Relaxed structures from a DFT study of B on Sn's site in SnO2 (P42/mnm)

They can include metastable forms and reference structures, such as a clean host or a free molecule. Learned potentials proposed many of the starting structures, and made any amorphous part.

A periodic cell (BO48Sn23, charge -1), relaxed in r2SCAN:
72
Lattice="9.5187 0 0 0 9.5187 0 0 0 9.6027" pbc="T T T"
O 1.243 1.482 0
O 6.157 1.481 0
O 3.256 3.246 0
O 7.997 3.405 0
Sn 4.706 4.761 0.001
Sn 9.506 4.816 0
O 1.495 6.164 0.001
O 6.165 6.164 0
O 3.353 8.006 0
O 8.012 8.03 0
Sn 4.738 9.496 0
O 8.752 1.067 1.258
O 3.779 0.913 1.596
Sn 2.339 2.371 1.616
Sn 7.128 2.392 1.575
O 0.893 3.817 1.588
O 5.641 3.803 1.603
O 3.794 5.655 1.617
O 8.59 5.676 1.63
Sn 2.346 7.166 1.603
Sn 7.155 7.171 1.558
O 5.659 8.611 1.606
O 0.995 8.591 1.661
Sn 0.066 9.459 3.137
O 6.269 1.402 3.169
O 1.42 1.486 3.212
O 3.301 3.297 3.202
O 8.076 3.262 3.188
Sn 4.776 4.764 3.2
Sn 9.513 4.752 3.202
O 1.48 6.156 3.22
O 6.233 6.229 3.191
O 3.358 8.011 3.229
O 8.03 8.128 3.186
Sn 4.746 9.505 3.199
O 3.845 0.944 4.801
O 8.645 0.887 4.802
Sn 7.176 2.324 4.801
Sn 2.373 2.394 4.802
O 0.894 3.817 4.802
O 5.707 3.795 4.802
O 3.858 5.653 4.802
O 8.579 5.688 4.802
Sn 2.389 7.106 4.802
Sn 7.145 7.173 4.802
O 0.951 8.566 4.802
O 5.695 8.621 4.801
O 6.27 1.402 6.434
O 1.42 1.486 6.392
O 3.301 3.297 6.402
O 8.076 3.262 6.416
Sn 4.775 4.765 6.403
Sn 9.513 4.752 6.401
O 1.48 6.156 6.384
O 6.233 6.229 6.413
O 3.357 8.012 6.376
O 8.029 8.128 6.417
Sn 4.746 9.504 6.404
Sn 0.066 9.459 6.467
O 0.992 8.59 7.944
O 3.781 0.913 8.007
Sn 2.34 2.372 7.987
Sn 7.127 2.393 8.028
O 0.894 3.817 8.016
O 5.64 3.803 8
O 3.794 5.655 7.987
O 8.59 5.676 7.974
Sn 2.345 7.167 8.002
Sn 7.155 7.172 8.045
O 5.658 8.611 7.997
O 8.751 1.066 8.344
B 9.405 1.111 9.601

A periodic cell (BO48Sn23, charge +1), relaxed in r2SCAN:
72
Lattice="9.5187 0 0 0 9.5187 0 0 0 9.6027" pbc="T T T"
O 6.108 1.509 0.022
O 3.297 3.243 0.007
O 8.042 3.32 0.041
Sn 9.515 4.753 0.022
O 1.45 6.224 0.037
O 3.326 8.016 0.011
Sn 4.74 9.503 0.015
B 8.859 0.081 0.075
O 1.326 1.403 0.136
O 8.222 8.245 0.071
O 0.847 0.039 0.371
O 8.433 0.765 1.438
O 3.806 0.902 1.617
Sn 2.411 2.399 1.648
Sn 7.113 2.355 1.61
O 0.953 3.845 1.619
O 5.712 3.828 1.62
O 3.911 5.589 1.591
O 8.59 5.687 1.61
Sn 2.522 6.995 1.56
Sn 7.182 7.188 1.599
O 5.695 8.602 1.613
O 1.413 6.277 3.128
O 3.244 8.084 3.126
Sn 4.75 0.001 3.209
Sn 9.388 0.134 3.232
O 1.417 1.431 3.182
O 6.217 1.45 3.24
O 8.113 3.216 3.207
O 3.337 3.269 3.246
Sn 4.817 4.735 3.229
Sn 9.506 4.752 3.205
O 6.252 6.228 3.192
O 8.14 8.06 3.192
O 0.907 8.636 4.732
O 3.811 0.887 4.824
Sn 2.377 2.357 4.834
O 0.926 3.805 4.779
O 5.727 3.857 4.841
O 3.849 5.694 4.759
O 8.599 5.657 4.822
Sn 7.141 7.117 4.817
Sn 2.348 7.159 4.775
O 5.694 8.584 4.774
O 8.572 0.932 4.89
Sn 7.133 2.383 4.855
O 1.553 6.08 6.337
O 1.392 1.482 6.437
O 3.319 3.283 6.418
Sn 0.036 4.719 6.418
Sn 4.746 4.797 6.415
O 6.232 6.232 6.44
O 3.371 7.994 6.361
O 8.007 8.129 6.383
Sn 4.783 9.472 6.412
O 6.236 1.421 6.454
O 8.126 3.225 6.47
Sn 0.029 9.472 6.488
O 0.891 8.362 7.795
O 3.776 0.844 8.006
Sn 2.386 2.339 8.008
O 5.717 3.822 7.984
O 3.841 5.663 8.049
O 8.643 5.7 8.008
Sn 2.367 7.12 7.97
Sn 7.233 7.197 8.02
O 5.725 8.607 8.044
Sn 7.172 2.323 8.065
O 0.935 3.794 8.059
O 8.579 0.776 8.386
Sn 4.845 4.717 9.58
O 6.299 6.261 9.601

A periodic cell (BO48Sn23, charge +1, atomic moments summing to 1.6 μB), relaxed in r2SCAN:
72
Lattice="9.5187 0 0 0 9.5187 0 0 0 9.6027" pbc="T T T"
O 3.259 3.256 0.003
Sn 4.754 4.725 0.004
O 1.346 1.349 0.147
B 0.492 0.494 0.834
O 8.841 0.946 1.495
Sn 7.167 7.18 1.527
O 0.955 8.844 1.494
O 3.826 0.924 1.596
Sn 7.186 2.365 1.556
O 0.927 3.837 1.593
O 5.67 3.794 1.594
O 3.794 5.665 1.579
O 8.589 5.693 1.573
Sn 2.368 7.186 1.556
O 5.683 8.595 1.577
Sn 2.418 2.421 1.667
O 6.296 1.393 3.144
O 6.228 6.235 3.14
O 1.389 6.304 3.145
O 1.449 1.454 3.24
O 3.316 3.318 3.247
O 8.085 3.274 3.167
Sn 4.774 4.784 3.174
Sn 9.511 4.769 3.183
O 3.269 8.084 3.172
O 8.074 8.071 3.166
Sn 4.765 9.514 3.184
Sn 9.504 9.5 3.27
O 3.83 0.92 4.787
O 8.574 0.922 4.814
Sn 2.366 2.366 4.832
Sn 7.123 2.374 4.774
O 0.925 3.837 4.787
O 5.685 3.834 4.767
O 3.828 5.686 4.779
O 8.581 5.67 4.782
Sn 2.364 7.13 4.78
Sn 7.119 7.119 4.767
O 0.91 8.589 4.841
O 5.67 8.581 4.784
O 6.17 1.465 6.373
O 3.278 3.275 6.423
O 8.06 3.276 6.387
Sn 4.745 4.724 6.375
Sn 9.508 4.736 6.388
O 1.463 6.175 6.385
O 6.193 6.193 6.374
O 8.046 8.035 6.379
O 3.278 8.058 6.394
Sn 4.739 9.514 6.389
Sn 9.444 9.506 6.438
O 1.416 1.411 6.454
O 3.78 0.903 8.015
O 8.557 0.928 8.007
Sn 2.337 2.342 8.028
Sn 7.1 2.372 7.984
O 0.907 3.793 8.015
O 5.655 3.81 7.991
O 3.838 5.626 7.995
O 8.595 5.668 7.974
Sn 2.424 7.059 7.984
Sn 7.107 7.116 7.977
O 0.984 8.577 7.984
O 5.66 8.596 7.976
O 8.106 8.047 9.487
O 6.22 1.442 9.601
O 8.046 3.315 9.572
Sn 9.504 4.762 9.588
O 1.434 6.235 9.589
O 6.195 6.193 9.585
O 3.317 8.044 9.568
Sn 4.762 9.513 9.59

A periodic cell (BO48Sn23, charge +3), relaxed in r2SCAN:
72
Lattice="9.5187 0 0 0 9.5187 0 0 0 9.6027" pbc="T T T"
Sn 4.762 0.01 0.023
Sn 9.517 4.786 0.021
O 1.405 6.288 0.01
O 6.25 6.285 0.011
O 3.292 8.085 0.037
O 6.321 1.396 0.065
O 8.104 3.263 0.075
O 8.298 8.126 0.215
O 9.084 9.158 0.631
O 3.817 0.951 1.596
Sn 2.325 2.353 1.575
Sn 6.995 2.53 1.617
O 0.927 3.847 1.599
O 5.616 3.927 1.597
O 3.828 5.698 1.61
O 8.557 5.686 1.627
Sn 2.389 7.108 1.597
O 5.666 8.586 1.625
O 0.781 8.697 1.581
Sn 7.062 7.091 1.689
Sn 4.734 0.017 3.21
O 1.346 1.446 3.155
O 6.284 1.417 3.168
O 8.11 3.224 3.176
O 3.258 3.279 3.177
Sn 4.689 4.754 3.236
Sn 9.515 4.767 3.213
O 1.403 6.288 3.201
O 3.177 8.15 3.19
O 8.035 8.122 3.202
O 6.169 6.204 3.262
Sn 0.056 9.423 3.36
O 8.581 0.902 4.818
O 3.846 0.967 4.804
Sn 2.353 2.394 4.789
Sn 7.142 2.379 4.828
O 5.664 3.799 4.795
O 0.929 3.877 4.809
O 3.801 5.666 4.827
O 8.563 5.69 4.806
Sn 2.395 7.124 4.842
Sn 7.112 7.153 4.823
O 5.653 8.601 4.81
O 0.931 8.556 4.907
Sn 4.764 0.03 6.42
Sn 9.484 0.008 6.425
O 1.432 1.467 6.375
O 3.295 3.306 6.392
O 8.09 3.285 6.434
Sn 4.753 4.721 6.42
Sn 9.513 4.79 6.417
O 6.177 6.195 6.383
O 3.296 8.1 6.436
O 8.051 8.069 6.441
O 6.302 1.411 6.462
O 1.402 6.299 6.464
Sn 7.074 7.089 7.947
O 3.847 0.946 8.03
Sn 2.369 2.402 7.965
O 0.902 3.854 8.021
O 3.822 5.712 8.003
O 8.562 5.708 8.041
Sn 2.361 7.211 8.035
O 5.734 8.618 8.045
O 8.803 0.935 8.147
Sn 7.196 2.374 8.052
O 5.699 3.835 8.054
O 0.945 8.839 8.127
B 0.415 0.412 8.915
O 1.308 1.349 9.507
O 3.245 3.276 9.599
Sn 4.696 4.792 9.584

A periodic cell (BO48Sn23, atomic moments summing to 0.8 μB), relaxed in r2SCAN:
72
Lattice="9.5187 0 0 0 9.5187 0 0 0 9.6027" pbc="T T T"
O 6.162 1.485 -0.001
O 8.004 3.406 -0.001
O 8.017 8.086 0
O 8.754 1.07 1.258
O 3.784 0.914 1.596
Sn 2.348 2.381 1.612
Sn 7.129 2.399 1.576
O 0.898 3.825 1.591
O 5.651 3.821 1.599
O 3.815 5.668 1.61
O 8.602 5.7 1.614
Sn 2.356 7.148 1.596
Sn 7.138 7.145 1.596
O 0.941 8.562 1.627
O 5.675 8.606 1.587
Sn 0.049 9.479 3.138
O 6.277 1.402 3.166
O 1.431 1.466 3.197
O 3.296 3.298 3.201
O 8.076 3.274 3.184
Sn 4.767 4.759 3.205
Sn 9.516 4.758 3.204
O 1.48 6.167 3.213
O 6.23 6.219 3.204
O 3.325 8.045 3.208
O 8.029 8.133 3.178
Sn 4.753 9.513 3.196
O 3.851 0.945 4.8
O 8.64 0.899 4.799
Sn 7.173 2.338 4.8
Sn 2.373 2.384 4.799
O 0.896 3.811 4.799
O 5.699 3.795 4.801
O 3.857 5.673 4.799
O 8.588 5.699 4.801
Sn 2.383 7.121 4.799
Sn 7.146 7.173 4.8
O 0.935 8.575 4.798
O 5.684 8.608 4.799
O 6.278 1.402 6.434
O 1.431 1.468 6.402
O 3.296 3.299 6.398
O 8.077 3.272 6.416
Sn -0.001 4.757 6.397
Sn 4.766 4.761 6.395
O 1.481 6.168 6.386
O 6.23 6.22 6.396
O 3.331 8.041 6.39
O 8.028 8.135 6.421
Sn 4.755 9.511 6.404
Sn 0.05 9.479 6.459
O 3.786 0.915 8.002
Sn 2.349 2.381 7.987
Sn 7.128 2.399 8.025
O 0.9 3.825 8.009
O 5.65 3.821 8
O 3.813 5.668 7.99
O 8.603 5.699 7.985
Sn 7.141 7.144 8.005
Sn 2.354 7.152 8.003
O 0.939 8.563 7.97
O 5.678 8.606 8.014
O 8.753 1.07 8.343
B 9.409 1.126 9.6
O 1.247 1.487 9.601
O 3.263 3.255 9.601
Sn 4.719 4.762 9.601
Sn 9.517 4.801 9.601
O 1.49 6.171 9.601
O 6.199 6.192 9.601
O 3.334 8.025 9.601
Sn 4.728 9.514 9.601

A periodic cell (BO48Sn23, charge +2, atomic moments summing to 0.9 μB), relaxed in r2SCAN:
72
Lattice="9.5187 0 0 0 9.5187 0 0 0 9.6027" pbc="T T T"
Sn 4.759 0.005 0.023
O 3.222 3.251 0.006
Sn 0.01 4.789 0.022
O 1.417 6.28 0.034
O 6.239 6.28 0.006
O 3.336 8.054 0.032
O 6.296 1.415 0.051
O 8.102 3.267 0.065
O 8.153 8.193 0.12
O 8.902 9.299 0.513
O 3.809 0.928 1.609
Sn 2.294 2.312 1.58
Sn 6.992 2.535 1.602
O 0.919 3.838 1.598
O 5.609 3.932 1.591
O 3.804 5.705 1.616
O 8.572 5.699 1.622
Sn 2.376 7.163 1.639
O 5.685 8.601 1.623
Sn 7.074 7.101 1.672
O 1.097 8.738 1.713
Sn 4.751 0.003 3.219
O 6.282 1.422 3.152
O 1.329 1.501 3.195
O 8.103 3.24 3.161
O 3.263 3.279 3.169
Sn 0.014 4.765 3.214
Sn 4.683 4.763 3.233
O 1.442 6.243 3.243
O 8.056 8.098 3.189
O 6.168 6.211 3.252
O 3.322 8.048 3.264
Sn 0.117 9.378 3.296
O 8.596 0.874 4.767
O 3.851 0.964 4.8
Sn 2.369 2.41 4.794
Sn 7.161 2.36 4.807
O 5.675 3.793 4.788
O 0.925 3.876 4.827
O 8.563 5.685 4.802
Sn 7.117 7.15 4.819
O 5.69 8.622 4.827
O 3.809 5.638 4.855
Sn 2.413 7.107 4.869
O 0.962 8.55 4.899
Sn 4.757 0.035 6.422
Sn 9.5 0.008 6.397
O 6.286 1.428 6.443
O 1.45 1.454 6.362
O 3.3 3.292 6.417
O 8.076 3.298 6.416
Sn 4.77 4.708 6.431
Sn 9.503 4.796 6.421
O 6.188 6.197 6.394
O 8.064 8.063 6.425
O 1.399 6.296 6.482
O 3.295 8.099 6.461
O 3.833 0.939 8.036
Sn 2.334 2.37 7.98
Sn 7.193 2.373 8.036
O 0.894 3.851 8.015
O 3.804 5.7 7.999
O 8.563 5.713 8.047
Sn 7.089 7.12 7.957
O 5.731 8.634 8.032
O 8.781 0.975 8.058
O 5.693 3.831 8.069
Sn 2.338 7.223 8.062
O 0.88 8.817 8.138
B 0.289 0.368 8.972
O 1.239 1.349 9.506
Sn 4.66 4.796 9.591

A periodic cell (BO96Sn47, charge -1), relaxed in r2SCAN:
144
Lattice="-9.5187 -9.5187 0 9.5187 -9.5187 0 0 -9.5187 9.6027" pbc="T T T"
B -0.108 -17.902 0
O 1.248 -17.528 0
O -1.513 -15.606 0
Sn -4.784 -14.237 0
Sn -0.004 -14.222 0
O -3.302 -12.8 0
O 1.457 -12.801 0
O -6.146 -11.021 0
O -1.451 -10.967 0
O 3.298 -10.968 0
O 8.014 -10.997 0
Sn -4.77 -9.523 0
Sn 0.012 -9.522 0
Sn 4.764 -9.519 0
O -3.304 -8.073 0
O 1.463 -8.069 0
O 6.174 -8.015 0
O -6.257 -6.268 0
O -1.45 -6.226 0
O 3.306 -6.205 0
Sn -4.784 -4.792 0
Sn 0.002 -4.743 0
O -3.355 -3.369 0
O 1.504 -3.361 0
O -0.762 -17.945 1.256
Sn 7.162 -11.88 1.542
Sn 2.352 -16.659 1.619
Sn -2.388 -16.619 1.571
O -3.846 -15.176 1.601
O 0.915 -15.184 1.59
O 3.805 -13.39 1.604
O -5.689 -13.331 1.612
O -0.917 -13.316 1.614
Sn -7.169 -11.865 1.596
Sn -2.384 -11.877 1.612
Sn 2.389 -11.891 1.606
O -8.514 -10.437 1.629
O -3.819 -10.412 1.607
O 0.926 -10.441 1.616
O 5.65 -10.448 1.6
O -5.717 -8.596 1.594
O -0.916 -8.603 1.617
O 3.831 -8.583 1.601
Sn -2.37 -7.15 1.605
Sn 2.381 -7.131 1.599
O -3.857 -5.729 1.602
O 0.915 -5.707 1.598
O -0.93 -3.868 1.615
Sn 0.062 -19.086 3.084
O -1.483 -20.435 3.162
O -3.248 -17.61 3.153
O 1.428 -17.547 3.202
O -6.212 -15.723 3.202
O -1.442 -15.738 3.173
O 3.307 -15.734 3.203
Sn -4.763 -14.254 3.202
Sn -0.001 -14.262 3.204
Sn 4.784 -14.284 3.197
O -8.034 -12.866 3.218
O -3.296 -12.805 3.219
O 1.459 -12.821 3.202
O 6.23 -12.815 3.171
O -6.159 -11.003 3.224
O -1.456 -10.959 3.222
O 3.308 -10.975 3.205
Sn -4.765 -9.516 3.207
Sn 0.009 -9.516 3.242
Sn 4.763 -9.518 3.191
O -3.294 -8.075 3.217
O 1.458 -8.059 3.207
O -1.446 -6.235 3.217
Sn 0.007 -4.766 3.198
O -0.893 -18.127 4.716
O 0.937 -19.966 4.782
O -3.825 -19.942 4.788
O -5.672 -18.095 4.791
O 3.846 -18.095 4.812
Sn -2.356 -16.678 4.781
Sn -7.138 -16.646 4.798
Sn 2.381 -16.646 4.805
O -3.82 -15.215 4.788
O 0.916 -15.204 4.793
O 5.699 -15.215 4.815
O -5.669 -13.359 4.822
O 3.849 -13.359 4.781
O -0.928 -13.346 4.81
O 8.59 -13.346 4.793
Sn -7.132 -11.902 4.793
Sn -2.373 -11.877 4.834
Sn 2.387 -11.902 4.809
Sn 7.145 -11.877 4.769
O -3.825 -10.424 4.814
O 0.938 -10.447 4.821
Sn -2.356 -7.16 4.822
O 0.916 -5.686 4.809
O -0.892 -8.608 4.887
Sn -0.001 -23.781 6.399
O 1.459 -22.339 6.4
O -1.456 -20.477 6.381
O 3.309 -20.493 6.398
Sn -4.765 -19.035 6.395
Sn 0.009 -19.035 6.361
Sn 4.763 -19.037 6.412
O -3.294 -17.594 6.386
O 1.458 -17.577 6.396
O 6.27 -17.61 6.449
O -1.446 -15.754 6.386
O -6.211 -15.734 6.4
O 3.307 -15.723 6.401
O 8.077 -15.738 6.429
Sn -4.735 -14.284 6.405
Sn 0.007 -14.285 6.404
Sn 4.756 -14.254 6.401
O 1.485 -12.866 6.385
O -3.288 -12.815 6.432
O 6.222 -12.805 6.383
O 3.361 -11.004 6.378
O -1.482 -10.916 6.441
O 1.428 -8.028 6.4
Sn 0.063 -9.568 6.519
O 0.915 -24.703 8.012
O 3.805 -22.909 7.999
O -0.917 -22.835 7.989
Sn -2.384 -21.395 7.99
Sn 2.389 -21.41 7.997
O 0.926 -19.959 7.987
O 5.651 -19.966 8.003
O -3.819 -19.93 7.995
O -5.717 -18.115 8.009
O -0.916 -18.122 7.986
O 3.831 -18.102 8.002
Sn -7.166 -16.658 7.984
Sn -2.37 -16.669 7.998
Sn 2.381 -16.65 8.003
Sn 7.131 -16.619 8.031
O -3.857 -15.248 8.001
O 0.915 -15.226 8.005
O 5.673 -15.177 8.002
O -0.93 -13.386 7.988
O 3.83 -13.331 7.99
Sn 2.35 -11.865 8.006
O 1.006 -10.437 7.974
Sn -2.357 -11.881 8.061
O 8.758 -17.945 8.348

A periodic cell (BO96Sn47, charge +1, atomic moments summing to 1.6 μB), relaxed in r2SCAN:
144
Lattice="-9.5187 -9.5187 0 9.5187 -9.5187 0 0 -9.5187 9.6027" pbc="T T T"
O -1.45 -15.721 0
Sn -4.719 -14.31 0.02
Sn 0.003 -14.272 0.014
Sn 4.741 -14.294 0.005
O -3.294 -12.827 0.008
O 1.46 -12.826 0.011
O 6.195 -12.827 0.006
O -1.454 -10.972 0.012
O 3.311 -10.976 0.011
Sn -4.745 -9.516 0.014
Sn -0.001 -9.513 0.027
Sn 4.753 -9.506 0.009
O -3.309 -8.054 0.008
O 1.455 -8.056 0.021
O 6.231 -8.073 0.032
O -6.258 -6.26 0.003
O -1.458 -6.205 0.01
O 3.317 -6.219 0.024
Sn 0 -4.757 0.006
O 1.421 -3.246 0.009
O 1.355 -17.679 0.163
B 0.511 -18.527 0.85
O -0.668 -18.092 1.508
O -8.546 -10.178 1.507
Sn -2.324 -16.665 1.58
O -3.811 -15.222 1.625
O 0.942 -15.204 1.615
O -5.693 -13.355 1.596
O -0.92 -13.361 1.617
O 3.815 -13.372 1.606
Sn -7.126 -11.85 1.578
Sn -2.376 -11.901 1.608
Sn 2.38 -11.892 1.611
Sn 7.134 -11.887 1.592
O -3.836 -10.443 1.615
O 0.927 -10.441 1.619
O 5.704 -10.435 1.592
O -5.687 -8.59 1.613
O -0.926 -8.59 1.621
O 3.84 -8.594 1.621
Sn -2.38 -7.131 1.609
Sn 2.377 -7.138 1.619
O -3.863 -5.692 1.61
O 0.933 -5.658 1.61
O -0.927 -3.807 1.586
Sn 2.434 -16.609 1.675
O -1.44 -20.473 3.188
O -3.203 -17.647 3.171
O 1.462 -17.573 3.246
O -1.413 -15.774 3.196
O -6.217 -15.736 3.213
Sn -4.766 -14.281 3.196
Sn 0.012 -14.279 3.214
Sn 4.767 -14.244 3.217
O -3.312 -12.83 3.201
O 1.457 -12.817 3.215
O 6.227 -12.798 3.2
O -8.122 -12.72 3.162
O -1.458 -10.982 3.209
O 3.315 -10.973 3.213
O -6.238 -10.947 3.196
Sn -4.75 -9.513 3.215
Sn -0.001 -9.526 3.222
Sn 4.774 -9.518 3.207
O -3.31 -8.051 3.205
O 1.45 -8.062 3.218
O -1.459 -6.188 3.198
Sn 0 -4.737 3.202
Sn 0.001 -19.045 3.286
O 3.325 -15.711 3.261
O -0.916 -22.856 4.805
Sn -2.374 -21.409 4.814
O -3.83 -19.958 4.814
O 0.935 -19.961 4.844
O -5.665 -18.1 4.805
O -0.921 -18.108 4.843
O 3.828 -18.12 4.812
Sn -7.144 -16.662 4.814
Sn -2.38 -16.654 4.803
Sn 2.385 -16.656 4.845
Sn 7.137 -16.644 4.801
O -8.58 -15.18 4.799
O -3.849 -15.222 4.796
O 0.93 -15.204 4.818
O 5.704 -15.178 4.798
O -5.706 -13.371 4.796
O -0.934 -13.373 4.807
O 3.85 -13.329 4.829
Sn -7.134 -11.901 4.806
Sn -2.387 -11.915 4.798
Sn 2.367 -11.883 4.815
O -3.841 -10.456 4.808
O 0.902 -10.434 4.838
O -0.945 -8.586 4.793
Sn 0.002 -23.8 6.41
O 1.46 -22.349 6.409
O -1.449 -20.485 6.413
O 3.309 -20.499 6.41
Sn -4.759 -19.025 6.415
Sn 0.005 -19.031 6.448
Sn 4.76 -19.035 6.408
O -3.31 -17.573 6.41
O 1.455 -17.576 6.438
O 6.192 -17.569 6.387
O -6.238 -15.758 6.429
O -1.457 -15.733 6.41
O 3.319 -15.732 6.426
O 8.074 -15.734 6.4
Sn -4.785 -14.304 6.404
Sn 0.001 -14.281 6.41
Sn 4.792 -14.297 6.411
O -3.332 -12.846 6.391
O 1.47 -12.843 6.415
O 6.226 -12.82 6.415
O -1.456 -11.018 6.408
O 3.297 -10.959 6.424
Sn -0.089 -9.491 6.435
O 1.438 -8.091 6.426
O 1.093 -10.39 7.919
O 0.908 -24.762 8.028
O -0.906 -22.867 8.009
O 3.821 -22.891 8.012
Sn -2.37 -21.415 8.012
Sn 2.381 -21.417 8.013
O -3.831 -19.95 8.008
O 0.928 -19.962 8.031
O 5.687 -19.956 8.016
O -5.727 -18.129 8.034
O -0.928 -18.107 8.03
O 3.84 -18.11 8.014
O 8.562 -18.15 8.014
Sn -7.188 -16.701 8.024
Sn -2.38 -16.652 8.012
Sn 2.39 -16.651 8.028
Sn 7.165 -16.704 8.005
O -3.852 -15.213 8.011
O 0.941 -15.184 8.019
O 5.712 -15.229 8.013
O -0.934 -13.356 8.012
O 3.871 -13.392 8.02
Sn 2.44 -11.973 8.009
Sn -2.421 -11.925 7.983
O -1.356 -11.038 9.547
O -6.178 -20.51 9.594

A periodic cell (BO96Sn47, charge +3), relaxed in r2SCAN:
144
Lattice="-9.5187 -9.5187 0 9.5187 -9.5187 0 0 -9.5187 9.6027" pbc="T T T"
O -1.402 -15.797 0.05
O -3.316 -12.824 0.005
O 1.487 -12.843 0.012
O -6.242 -10.954 0.016
O -1.448 -10.982 0.007
O 3.343 -10.992 0.009
Sn 0.013 -9.526 0.025
Sn 4.779 -9.532 0.01
O 1.472 -8.067 0.001
O 6.345 -8.143 0.042
O -3.318 -8.049 0.009
O -1.46 -6.198 0.008
Sn -4.765 -4.781 0.004
Sn 0 -4.761 0.004
O -1.211 -1.408 0.195
O 9.097 -9.886 0.599
Sn 2.336 -16.713 1.569
Sn -2.512 -16.518 1.595
O 0.922 -15.253 1.579
O -3.9 -15.141 1.586
O -0.936 -13.392 1.602
O 3.865 -13.362 1.602
O -5.703 -13.349 1.593
Sn -7.13 -11.934 1.579
Sn -2.38 -11.898 1.593
Sn 2.4 -11.904 1.607
O 0.948 -10.453 1.602
O 5.716 -10.463 1.604
O -3.856 -10.446 1.603
O -8.757 -10.339 1.577
O -5.743 -8.623 1.582
O -0.92 -8.59 1.6
O 3.893 -8.569 1.6
Sn -2.375 -7.14 1.606
Sn 2.389 -7.134 1.591
O -3.83 -5.67 1.603
O 0.945 -5.652 1.6
O -0.927 -3.82 1.612
Sn 7.086 -11.969 1.684
O -1.471 -20.448 3.21
O -3.189 -17.651 3.151
O 1.359 -17.613 3.166
O -1.38 -15.843 3.152
O 3.266 -15.787 3.179
O -6.209 -15.72 3.184
Sn 0.024 -14.291 3.19
Sn 4.729 -14.322 3.22
Sn -4.786 -14.25 3.205
O -3.316 -12.822 3.182
O 1.478 -12.847 3.196
O -8.112 -12.749 3.191
O -1.444 -10.977 3.18
O 3.327 -10.985 3.204
O -6.314 -10.916 3.176
Sn -4.768 -9.513 3.194
Sn 0.013 -9.519 3.176
Sn 4.774 -9.532 3.201
O -3.323 -8.055 3.2
O 1.468 -8.064 3.181
O -1.458 -6.21 3.207
Sn 0 -4.763 3.207
O 6.2 -12.849 3.269
Sn 0.056 -19.143 3.385
O -0.917 -22.857 4.808
O -3.823 -19.96 4.81
O -5.641 -18.088 4.782
O 3.823 -18.124 4.804
Sn -2.361 -16.668 4.807
Sn 2.374 -16.666 4.81
O -8.574 -15.181 4.795
O -3.817 -15.217 4.762
O 0.928 -15.211 4.801
O 5.669 -15.236 4.816
O -5.678 -13.355 4.805
O -0.932 -13.382 4.782
O 3.817 -13.385 4.817
Sn -7.113 -11.919 4.827
Sn -2.367 -11.898 4.758
Sn 2.39 -11.91 4.801
O -3.843 -10.453 4.79
O 0.931 -10.458 4.769
O -0.93 -8.603 4.771
Sn -2.377 -7.145 4.804
Sn 2.39 -7.137 4.769
Sn -2.391 -21.427 4.854
O 0.958 -19.997 4.923
O -0.911 -18.139 4.851
O -3.307 -12.843 6.341
Sn 0.002 -9.529 6.326
Sn 0.01 -23.796 6.405
O 1.482 -22.358 6.423
O -1.449 -20.496 6.43
O 3.347 -20.51 6.423
Sn -4.756 -19.028 6.402
Sn 4.784 -19.04 6.406
O -3.293 -17.577 6.405
O 1.457 -17.592 6.412
O 6.299 -17.637 6.44
O 8.099 -15.769 6.413
O -6.198 -15.735 6.373
O -1.448 -15.73 6.405
O 3.307 -15.748 6.409
Sn -4.743 -14.308 6.393
Sn 0.008 -14.271 6.401
Sn 4.763 -14.299 6.416
O 6.209 -12.84 6.432
O 1.399 -12.743 6.427
O -1.444 -10.983 6.398
O 3.274 -10.938 6.401
O 1.461 -8.062 6.352
Sn 0 -19.041 6.495
Sn -2.414 -11.957 7.919
O 0.924 -24.74 8.003
O -0.932 -22.897 8.013
O 3.873 -22.881 8.008
Sn -2.382 -21.423 8.02
Sn 2.404 -21.428 8.018
O -3.845 -19.967 8.002
O 0.949 -19.975 8.044
O 5.77 -19.951 8.027
O -5.696 -18.113 8.001
O -0.923 -18.107 8.048
O 3.885 -18.112 8.014
Sn -7.131 -16.652 7.95
Sn -2.372 -16.658 8.014
Sn 2.387 -16.662 8.006
Sn 7.205 -16.678 8.023
O -3.818 -15.191 8.011
O 0.929 -15.184 8.003
O 5.703 -15.231 8.029
O -0.923 -13.322 8.013
O 3.804 -13.334 7.982
Sn 2.362 -11.838 8.008
O 8.811 -18.127 8.08
O 0.943 -10.22 8.069
B -9.099 -18.642 8.853
O -8.214 -17.713 9.467
Sn 0.021 -23.791 9.601
Sn -4.752 -19.035 9.597
O -6.256 -15.787 9.594
O 3.308 -15.726 9.595
Sn 4.721 -14.241 9.566
O -3.235 -12.77 9.594
O 1.399 -12.751 9.591
